Crystal record: Ti3SiSe8 (C2/m)

Ti3SiSe8 was derived from Ti3SiO8 (C2/m; itself made from TiO2 by substitution) by replacing O by Se.

How was it computed?
Structure relaxed by PBEsol in the program VASP. Relaxed separately: the machine-learned potential SevenNet-0.

Computing times, on virtual CPUs of a shared server
Method | k-points | One run
PBEsol (VASP) | 6×6×6 | 3 min on 6 CPUs
SevenNet-0 | n/a | under 1 s on 1 CPU
One run is the wall time to compute the 12-atom cell from scratch, at fixed geometry with those k-points, plus any analysis of its bands, orbitals and charges, which differs between methods.

The density of states is a broadened average over interpolated bands, and can be 20% or more from the value at the Fermi level itself.

Where are the atoms?
The crystal is monoclinic (C2/m). Its primitive cell in extended XYZ format, in Å:
12
Lattice="5.5312 -3.5684 -0.0502 5.5312 3.5684 -0.0502 -0.0484 0 6.2681" pbc="T T T"
Se 4.063 1.797 2.191
Se 6.772 0 0.841
Se 4.242 0 5.327
Se 6.95 1.797 3.977
Se 4.063 -1.797 2.191
Se 1.301 0 0.927
Se 9.713 0 5.24
Se 6.95 -1.797 3.977
Si -0.024 0 3.134
Ti 5.507 0 3.084
Ti 2.766 -1.784 -0.025
Ti 2.766 1.784 -0.025

What is known of its stability?
At 0 K, SevenNet-0 finds it unstable, with imaginary vibration at the zone centre (down to 105i cm⁻¹).

What does the calculation predict?
Formation energy (eV/atom): PBEsol gives −0.792, SevenNet-0 gives −0.800
Volume per atom (Å³): PBEsol gives 20.62, SevenNet-0 gives 21.80
Bulk modulus (GPa): SevenNet-0 gives 39
Density of states within 0.4 eV of E_F (states/eV per atom): PBEsol gives 0.36

It has no band gap in PBEsol, and the states at the Fermi level are mainly Se p and Ti d. The tight-binding model GFN1-xTB disagrees on the density of states within 0.4 eV of E_F, giving 1.12 states/eV per atom.